Relaxed structures: Ti2WMoAl12

One point defect at a time was put into Ti2WMoAl12: W-on-Al antisite (next to 8 Al, 2 Mo and 2 W); Ti vacancy; Al-on-Ti antisite. The perfect cell has 32 atoms. Its lattice was held, and the atoms relaxed.

A neutral W-on-Al antisite (next to 8 Al, 2 Mo and 2 W) in Ti2WMoAl12 (I4/mmm), 32-atom cell, relaxed in PBEsol (VASP):
{"group": "C2/m", "cell": {"a": 7.58, "b": 16.807, "c": 7.58, "beta": 90.0}, "sites": [["Al", "2b", 0, 0.5, 0], ["Al", "2c", 0, 0, 0.5], ["Al", "2d", 0, 0.5, 0.5], ["Al", "8j", 0, 0.1235, 0.2512], ["Al", "8j", 0, 0.3749, 0.2508], ["Al", "8j", 0.2488, 0.3764, 0], ["Al", "8j", 0.249, 0.375, 0.4999], ["Al", "8j", 0.2499, 0.25, 0.2496], ["Mo", "4i", 0.2491, 0.5, 0.7494], ["Ti", "4g", 0, 0.2507, 0], ["Ti", "4h", 0, 0.2484, 0.5], ["W", "2a", 0, 0, 0], ["W", "4i", 0.2477, 0.5, 0.2517]]}

A neutral Al-on-Ti antisite in Ti2WMoAl12 (I4/mmm), 32-atom cell, relaxed in PBEsol (VASP):
{"group": "C222", "cell": {"a": 7.58, "b": 16.807, "c": 7.58}, "sites": [["Al", "2b", 0, 0.5, 0], ["Al", "4g", 0, 0.2511, 0], ["Al", "4h", 0, 0.2501, 0.5], ["Al", "8l", 0, 0.3745, 0.2538], ["Al", "8l", 0.0001, 0.1249, 0.749], ["Al", "8l", 0.2458, 0.1255, 0], ["Al", "8l", 0.2481, 0, 0.2517], ["Al", "8l", 0.2489, 0.125, 0.5001], ["Mo", "4k", 0.25, 0.25, 0.7505], ["Ti", "2a", 0, 0, 0], ["Ti", "2c", 0, 0.5, 0.5], ["Ti", "2d", 0, 0, 0.5], ["W", "4k", 0.25, 0.25, 0.2501]]}
